Monoclinic Mg3Mn9O16 from first principles

The starting structure is that of Mn9Zn3O16 (P-4m2), with Zn replaced by Mg.

Method
VASP relaxed the atoms and the lattice in PBE+U, with PBE PAW potentials (O, Mg, Mn_pv), a 520 eV cutoff, Gaussian smearing of 0.05 eV, U = 3.9 eV on Mn d and 4×4×3 k-points along the computed cell's own vectors. r2SCAN was run once at that geometry, with no U, from the same starting spins. The spins are collinear and spin–orbit coupling is left out, so no moment has an orbital part. An atom's moment is the part within a sphere round it, so the atoms' moments needn't add up to the cell's. In a test, such moments on V to Ni lay typically 0.2 to 0.4 μB from measured ordered moments. In a test, a search of spin orders like the one below ended with antiparallel spins for three in four known antiferromagnets, and with parallel ones for seven in eight ferromagnets.

Computing times, on virtual CPUs of a shared Intel Xeon server
Method | k-points | Work | Runs | Total CPU time
PBE+U (VASP) | 4×4×3 | 1 cell of 28 atoms, relaxed | 6 | 3.7 h
r2SCAN (VASP) | 4×4×3 | 1 cell of 28 atoms, fixed geometry | 1 | 70 min
A total includes any relaxation, mostly from another method's geometry, and further runs for band edges, spin states, other properties or references, whose cells and meshes can differ.

The relaxed crystal lies within 0.1 Å of the higher symmetry P-4m2. In a test of crystals so near a higher symmetry, about one in twenty had stopped over 1 meV per atom short of its minimum. The PBE+U formation energy is against the pure elements, each relaxed by the same method but with no U on Mn. It includes the fitted corrections of Wang et al. (2021) that the Materials Project uses: −0.687 eV for each O and −1.668 eV for each Mn. In a test on known compounds, such values lay typically 0.05 eV per atom from measured enthalpies, and over 0.18 in one case of ten. It doesn't show whether the crystal is stable against other compounds.

Structure
The crystal is monoclinic (C2). Its 28-atom cell in POSCAR format:
Mg3Mn9O16
1.0
5.8156 -0.0249 -0.002
-0.0249 5.8156 0.002
-0.0033 0.0033 9.4768
O Mg Mn
16 3 9
Direct
0.9993 0.2276 0.1212
0.5009 0.726 0.6209
0.7788 0.4986 0.8651
0.2733 0.9995 0.3726
0.2235 0.5007 0.8654
0.7261 0.0009 0.3728
0.9975 0.7734 0.1212
0.4994 0.2738 0.6213
0.9995 0.2733 0.6274
0.4986 0.7788 0.1349
0.2276 0.9993 0.8788
0.726 0.5009 0.3791
0.7734 0.9975 0.8788
0.2738 0.4994 0.3787
0.0009 0.7261 0.6272
0.5007 0.2235 0.1346
0 0 0.5
0.5004 0.9994 0.7495
0.9994 0.5004 0.2505
0.0009 0.2473 0.8721
0.4998 0.7504 0.3766
0.7504 0.4998 0.6234
0.2473 0.0009 0.1279
0.7504 0.0007 0.1267
0.2499 0.4999 0.6238
0.0007 0.7504 0.8733
0.4999 0.2499 0.3762
0.5014 0.5014 0

Spin moments in μB, in the same order of atoms:
PBE+U: 0.04 0.04 0.04 0.04 −0.03 −0.04 −0.03 −0.04 0.04 0.04 0.04 0.04 −0.03 −0.04 −0.04 −0.03 0.00 0.00 0.00 3.88 3.84 3.84 3.88 −3.82 −3.84 −3.82 −3.84 4.55
r2SCAN: 0.05 0.05 0.06 0.05 −0.03 −0.05 −0.04 −0.05 0.05 0.06 0.05 0.05 −0.04 −0.05 −0.05 −0.03 0.00 0.00 0.00 3.76 3.72 3.72 3.76 −3.68 −3.71 −3.68 −3.71 4.42

Results
Net spin moment of the 28-atom cell: PBE+U gives 5.00 μB, r2SCAN gives 5.00 μB
Formation energy: PBE+U gives −2.274 eV/atom
Volume: PBE+U gives 11.45 Å³ per atom

In PBE+U the state given has antiparallel spins that don't cancel, and a gap at the computed k-points. Its spins started with sizes of 5 μB on Mn. The crystal was first relaxed from a start with parallel spins, and two other patterns of signs were then tried at that geometry. The lower lay 34 meV per atom of Mn below the first state, so it was relaxed in its turn and is the one given. The first had parallel spins, with a net moment of 37.00 μB for this cell. An order that wasn't tried may lie lower. The relaxation kept the symmetry of the atoms and their starting spins. Any distortions of under 0.02 Å were then averaged out. The crystal started in the space group P-4m2 and ended in C2. That change may belong to this one state at 0 K, and need not be seen in a sample.